Tetragonal TaIrPtNi from first principles

The starting structure is a calculated one from the Alexandria database (agm005181710).

How was it computed?
Our DFT code relaxed the cell in r2SCAN, with our DFT code's soft PAW datasets, plane waves to 500 eV, Gaussian smearing of 0.1 eV. That geometry also served for PBEsol+SOC (VASP). A copy was also relaxed with the hybrid HSE06 (our DFT code) and PBEsol (our DFT code).

Computing times, on virtual CPUs of a shared Intel Xeon server
Method | k-points | One run
r2SCAN (our DFT code) | 13×13×13 | 2.5 min on 1 CPU
r2SCAN (VASP) | 13×13×13 | not given
PBEsol (our DFT code) | 13×13×13 | 93 s on 1 CPU
PBEsol+SOC (VASP) | 13×13×13 | not given
r2SCAN+rVV10 (VASP) | 13×13×13 | not given
HSE06 (our DFT code) | 11×11×11 | 84 s on 8 CPUs
RPA@r2SCAN (VASP) | n/a | not given
PBEsol+DMFT (w2dynamics) | 16×16×16 | not given
One run is the wall time to compute the 4-atom cell from scratch, at fixed geometry with those k-points, plus any analysis of its bands, orbitals and charges, which differs between methods. The RPA's time for a cell covers about twenty starts of its program, on the primitive cell and several k-meshes, which count as one run. DMFT's k-points and times are for primitive cells, which can have fewer atoms, and one run covers its bands and all the iterations of its loop.

The properties listed below are for a state with no moment on Ni. The Fermi velocity is from interpolated bands, which at times puts it 10 to 20% too low. HSE06 tends to make a metal's bands too wide and its moments too large, so a GGA is often nearer to measurement. The density of states is a broadened average over interpolated bands, and can be 20% or more from the value at the Fermi level itself.

Where are the atoms?
The crystal is tetragonal, I-4m2 (No. 119), with a = 3.890 Å, c = 7.571 Å. Its sites are Ni 2b (0, 0, 1/2); Ta 2a (0, 0, 0); Ir 2d (1/2, 0, 1/4); Pt 2c (0, 1/2, 1/4).

What is known of its stability?
At 0 K, r2SCAN finds no imaginary vibration at the zone centre. The RPA's numerical error is about 5 meV per atom in a crystal with a clear gap and 15 in one without, or at times three times that, so it doesn't resolve smaller differences. Its formation energies count from magnetic elements whose own energies can be 0.1 to 0.2 eV per atom off. In RPA@r2SCAN (VASP), at the r2SCAN geometry, this crystal's formation energy from the elements is −0.594 eV/atom.

What does the calculation predict?
Property | r2SCAN | HSE06 | PBEsol | PBEsol+SOC
Formation energy (eV/atom) | −0.603 | −0.661 | −0.578 | n/a
Volume per atom (Å³) | 14.32 | 14.21 | 14.14 | n/a
Bulk modulus (GPa) | n/a | n/a | 295 | n/a
Density of states at E_F (states/eV per atom) | 0.67 | 0.43 | 0.73 | 0.77
Shear modulus (GPa) | n/a | n/a | 132 | n/a
Debye temperature from elasticity (K) | n/a | n/a | 369 | n/a
Highest phonon at Γ (cm⁻¹) | 209 | 216 | 209 | n/a
Mean Fermi velocity (10⁵ m/s) | 3.6 | 5.2 | 3.4 | n/a

It has no band gap in r2SCAN, and the states at the Fermi level are mainly Ni d and Ir d. It has none in HSE06 either. Dynamical mean-field theory (PBEsol+DMFT in w2dynamics; U = 8.5 eV and J = 0.93 eV on Ni d) describes the paramagnet at 600 K. Such results depend on U and J. The paramagnet is a Fermi liquid. It has a mass enhancement of 1.3 and no large unscreened d moment.